Relaxed structures: KNbO3

In KNbO3, every O atom was replaced by S or Se. Each began in the structure of KNbO3, and the atoms and the lattice relaxed within its symmetry.

KNbS3 (R-3), relaxed in PBEsol:
{"group": "R-3", "cell": {"a": 6.535, "c": 20.151}, "sites": [["K", "6c", 0, 0, 0.3765], ["Nb", "6c", 0, 0, 0.1561], ["S", "18f", 0.0116, 0.4576, 0.4251]]}

KNbS3 (R-3), relaxed in r2SCAN+D3(BJ):
{"group": "R-3", "cell": {"a": 6.572, "c": 19.905}, "sites": [["K", "6c", 0, 0, 0.1235], ["Nb", "6c", 0, 0, 0.343], ["S", "18f", 0.0088, 0.4541, 0.924]]}

KNbSe3 (R-3), relaxed in PBEsol:
{"group": "R-3", "cell": {"a": 6.868, "c": 20.531}, "sites": [["K", "6c", 0, 0, 0.3813], ["Nb", "6c", 0, 0, 0.1562], ["Se", "18f", 0.0118, 0.552, 0.4221]]}

KNbSe3 (R-3), relaxed in r2SCAN+D3(BJ):
{"group": "R-3", "cell": {"a": 6.903, "c": 20.376}, "sites": [["K", "6c", 0, 0, 0.3805], ["Nb", "6c", 0, 0, 0.1576], ["Se", "18f", 0.0088, 0.5538, 0.4214]]}
